Relaxed structures: YInO3

One point defect at a time was put into YInO3: O vacancy (site 2 of 2); Y vacancy; In vacancy. The perfect cell has 30 atoms. Its lattice was held, and the atoms relaxed.

YInO3 (R32), relaxed in r2SCAN (VASP):
{"group": "R32", "cell": {"a": 5.632, "c": 15.017}, "sites": [["In", "6c", 0, 0, 0.3944], ["O", "9d", 0, 0.3047, 0], ["O", "9e", 0, 0.7121, 0.5], ["Y", "6c", 0, 0, 0.1081]]}

A neutral O vacancy (site 2 of 2) in YInO3 (R32), 30-atom cell, relaxed in r2SCAN (VASP):
{"group": "C2", "cell": {"a": 9.755, "b": 5.632, "c": 15.017, "beta": 90.0}, "sites": [["In", "4c", 0.0031, 0.6688, 0.3943], ["In", "4c", 0.1513, 0.169, 0.9477], ["In", "4c", 0.1615, 0.1688, 0.7299], ["O", "2b", 0, 0.9578, 0.5], ["O", "4c", 0.0141, 0.0201, 0.8303], ["O", "4c", 0.0192, 0.3232, 0.3318], ["O", "4c", 0.1435, 0.5239, 0.5004], ["O", "4c", 0.1496, 0.7917, 0.9977], ["O", "4c", 0.1592, 0.4534, 0.8349], ["O", "4c", 0.1714, 0.8626, 0.3329], ["O", "4c", 0.1771, 0.8224, 0.6666], ["O", "4c", 0.1986, 0.5196, 0.1625], ["Y", "4c", 0.0076, 0.6766, 0.1121], ["Y", "4c", 0.1675, 0.1686, 0.4411], ["Y", "4c", 0.1756, 0.1704, 0.2254]]}

A neutral O vacancy (site 2 of 2) in YInO3 (R32), 30-atom cell, relaxed in PBEsol (VASP):
{"group": "C2", "cell": {"a": 9.717, "b": 5.61, "c": 14.978, "beta": 90.0}, "sites": [["In", "4c", 0.0032, 0.669, 0.3942], ["In", "4c", 0.1513, 0.1686, 0.948], ["In", "4c", 0.1614, 0.1692, 0.7299], ["O", "2b", 0, 0.9589, 0.5], ["O", "4c", 0.0134, 0.02, 0.8303], ["O", "4c", 0.0205, 0.3226, 0.3316], ["O", "4c", 0.1438, 0.5236, 0.5005], ["O", "4c", 0.1483, 0.7893, 0.9975], ["O", "4c", 0.1591, 0.454, 0.835], ["O", "4c", 0.1715, 0.8649, 0.3329], ["O", "4c", 0.1781, 0.8218, 0.6666], ["O", "4c", 0.1987, 0.5189, 0.1619], ["Y", "4c", 0.0077, 0.677, 0.1121], ["Y", "4c", 0.1675, 0.1689, 0.441], ["Y", "4c", 0.176, 0.1708, 0.2253]]}

A neutral Y vacancy in YInO3 (R32), 30-atom cell, spin-polarized, relaxed in r2SCAN (VASP):
29
Lattice="2.8161 4.8777 0 2.8161 -4.8777 0 0 0 -15.0168" pbc="T T T"
In 2.816 -1.626 -14.2
O 3.557 -2.854 -12.46
O 1.382 -1.654 -12.46
O 3.509 -0.37 -12.46
Y 2.816 1.626 -11.703
In 2.816 -1.626 -10.708
O 1.945 0.195 -10.043
O 4.491 1.587 -10.043
O 2.013 3.095 -10.043
In 0 0 -9.079
Y 2.816 1.626 -8.359
O 3.604 -3.457 -7.551
O 0.836 -1.392 -7.551
O 4.009 -0.028 -7.551
Y 2.816 -1.626 -6.582
In 0 0 -5.882
O 1.943 -3.102 -5.038
O 4.531 -1.644 -5.038
O 1.974 -0.132 -5.038
In 2.816 1.626 -4.079
Y 2.816 -1.626 -3.32
O 3.7 0.227 -2.539
O 1.163 1.56 -2.539
O 3.586 3.09 -2.539
Y 0 0 -1.325
In 2.816 1.626 -1.014
O 1.884 -3.262 -0.065
O 1.865 0 -0.065
O 1.883 3.263 -0.065

A neutral Y vacancy in YInO3 (R32), 30-atom cell, spin-polarized, relaxed in PBEsol (VASP):
29
Lattice="2.8051 4.8586 0 2.8051 -4.8586 0 0 0 -14.9776" pbc="T T T"
In 2.805 -1.62 -14.08
O 3.608 -2.848 -12.44
O 1.339 -1.701 -12.44
O 3.468 -0.31 -12.44
Y 2.805 1.62 -11.643
In 2.805 -1.62 -10.753
O 1.951 0.184 -9.975
O 4.476 1.598 -9.975
O 1.989 3.077 -9.975
In 0 0 -9.052
Y 2.805 1.62 -8.336
O 3.604 -3.453 -7.49
O 0.818 -1.395 -7.49
O 3.993 -0.011 -7.49
Y 2.805 -1.62 -6.579
In 0 0 -5.868
O 1.953 -3.077 -5.001
O 4.493 -1.629 -5.001
O 1.969 -0.153 -5.001
In 2.805 1.62 -4.1
Y 2.805 -1.62 -3.316
O 3.69 0.234 -2.546
O 1.163 1.546 -2.546
O 3.562 3.079 -2.546
Y 0 0 -1.364
In 2.805 1.62 -1.02
O 1.908 -3.225 -0.124
O 4.644 -1.594 -0.124
O 1.863 -0.04 -0.124

A neutral In vacancy in YInO3 (R32), 30-atom cell, spin-polarized, relaxed in r2SCAN (VASP):
29
Lattice="2.8161 4.8777 0 2.8161 -4.8777 0 0 0 -15.0168" pbc="T T T"
In 2.816 -1.626 -14.201
Y 0 0 -13.492
O 3.607 -3.042 -12.61
O 1.194 -1.603 -12.61
O 3.647 -0.233 -12.61
Y 2.816 1.626 -11.755
In 2.816 -1.626 -11.08
O 2.366 0.145 -10.054
O 4.324 1.977 -10.054
O 1.758 2.756 -10.054
Y 2.816 1.626 -8.411
O 3.923 0.132 -7.236
O 0.969 1.414 -7.236
O 3.556 3.332 -7.236
Y 2.816 -1.626 -6.554
In 0 0 -5.892
O 1.981 -3.109 -4.923
O 4.518 -1.608 -4.923
O 1.949 -0.161 -4.923
In 2.816 1.626 -4.111
Y 2.816 -1.626 -3.333
O 3.624 0.233 -2.502
O 1.206 1.623 -2.502
O 3.619 3.022 -2.502
Y 0 0 -1.693
In 2.816 1.626 -0.955
O 1.959 -3.389 -0.058
O 4.772 -1.487 -0.058
O 1.718 -0.002 -0.058

A neutral In vacancy in YInO3 (R32), 30-atom cell, spin-polarized, relaxed in PBEsol (VASP):
29
Lattice="2.8051 4.8586 0 2.8051 -4.8586 0 0 0 -14.9776" pbc="T T T"
In 2.805 -1.62 -14.164
Y 0 0 -13.456
O 3.593 -3.031 -12.58
O 1.189 -1.596 -12.58
O 3.634 -0.232 -12.58
Y 2.805 1.62 -11.723
In 2.805 -1.62 -11.04
O 2.389 0.162 -10.029
O 4.275 1.988 -10.029
O 1.751 2.708 -10.029
Y 2.805 1.62 -8.368
O 3.897 0.121 -7.217
O 0.961 1.423 -7.217
O 3.557 3.315 -7.217
Y 2.805 -1.62 -6.541
In 0 0 -5.903
O 1.986 -3.094 -4.902
O 4.492 -1.592 -4.902
O 1.938 -0.173 -4.902
In 2.805 1.62 -4.109
Y 2.805 -1.62 -3.321
O 3.611 0.231 -2.497
O 1.2 1.616 -2.497
O 3.605 3.012 -2.497
Y 0 0 -1.692
In 2.805 1.62 -0.95
O 1.958 -3.387 -0.062
O 4.759 -1.469 -0.062
O 1.698 -0.003 -0.062
